Computed properties of Hf2SiGeO8 (P2/m)

This crystal was modelled from Hf2SnGeO8 (P2/m; itself made from SnO2 by substitution) by replacing Sn by Si.

The geometry is from PBEsol (VASP, 520 eV cutoff) under symmetry constraints. Single-point runs followed with G0W0@PBEsol (VASP). Values from the machine-learned potential SevenNet-0 follow a separate relaxation.

Computing times, on virtual CPUs of a shared AMD EPYC server
Method | k-points | One run
PBEsol (VASP) | 5×8×3 | 3 min on 1 CPU
r2SCAN (VASP) | 5×8×3 | 3.8 min on 2 CPUs
HSE06 (VASP) | 3×4×2 | 8.3 min on 6 CPUs
G0W0@PBEsol (VASP) | 2×4×1 | 6.9 min on 12 CPUs
SevenNet-0 | n/a | under 1 s on 1 CPU
One run is the wall time to compute the 12-atom cell from scratch, at fixed geometry with those k-points, plus any analysis of its bands, orbitals and charges, which differs between methods.

A machine-learned potential finds that this structure, once disturbed, distorts and gains at least 22 meV per atom. The G0W0@PBEsol gap is rough, as its k-mesh is coarse.

{"space_group": "P2/m (No. 10)", "abc_angstrom": [4.586, 2.996, 9.185], "angles": [90, 91.37, 90], "sites": [["O", "2n", 0.2034, 0.5, 0.3512], ["O", "2m", 0.3156, 0, 0.5941], ["O", "2n", 0.7728, 0.5, 0.1372], ["O", "2m", 0.3196, 0, 0.0876], ["Ge", "1h", 0.5, 0.5, 0.5], ["Si", "1e", 0.5, 0.5, 0], ["Hf", "2m", 0.0022, 0, 0.7574]]}

Property | Method and value
Band gap (eV) | PBEsol gives 1.74, G0W0@PBEsol gives 3.65
Formation energy (eV/atom) | PBEsol gives −2.851, SevenNet-0 gives −2.758
Volume per atom (Å³) | PBEsol gives 10.52, SevenNet-0 gives 10.74
Mean static permittivity | PBEsol gives 22.5
Bulk modulus (GPa) | PBEsol gives 241, SevenNet-0 gives 227
Harmonic-mean electron mass (m_e) | PBEsol gives 0.436

In PBEsol the gap is direct; the valence edge is mainly O p.

At 0 K, PBEsol finds no imaginary vibration at the zone centre.